Monoclinic Nb2WCN2 from first principles

This crystal was derived from Nb2WCN2 (Amm2; itself made from NbN by substitution) by rearranging the C and N atoms into a pattern of space group Cm.

Method
VASP relaxed the cell in PBE, with PBE PAW potentials (C, N, Nb_sv, W_sv), a 520 eV cutoff, Gaussian smearing of 0.1 eV. A copy was also relaxed with the machine-learned potential SevenNet-l3i5.

Computing times, on virtual CPUs of a shared server
Method | k-points | One run
PBE (VASP) | 7×7×7 | 3.3 min on 8 CPUs
SevenNet-l3i5 | n/a | under 1 s on 1 CPU
One run is the wall time to compute the 12-atom cell from scratch, at fixed geometry with those k-points, plus any analysis of its bands, orbitals and charges, which differs between methods.

The density of states is a broadened average over interpolated bands, and can be 20% or more from the value at the Fermi level itself. The formation energy's elemental references include diamond-cubic C.

Properties
Property | PBE | SevenNet-l3i5
Formation energy (eV/atom) | −0.762 | −0.586
Volume per atom (Å³) | 10.83 | 11.08
Density of states within 0.4 eV of E_F (states/eV per atom) | 0.13 | n/a

It has no band gap in PBE, and the states at the Fermi level are mainly Nb d and W d.

Stability
At 0 K, SevenNet-l3i5 finds it unstable, with imaginary vibration at the zone centre (down to 85i cm⁻¹). In PBE another ordering, of space group Amm2, lies 6 meV/atom lower.

Structure
The crystal is monoclinic, Cm (No. 8), with a = 10.232 Å, b = 5.738 Å, c = 5.113 Å, β = 120.0°. Its sites are C 2a (0.9998, 0, 0.673), 2a (0.3378, 0, 0.997); N 2a (0.5005, 0, 0.674), 2a (0.8367, 0, 0.000), 2a (0.1630, 0, 0.329), 2a (0.6632, 0, 0.320); Nb 4b (0.1666, 0.249, 0.665), 4b (0.3332, 0.250, 0.332); W 4b (0.4997, 0.250, 0.998).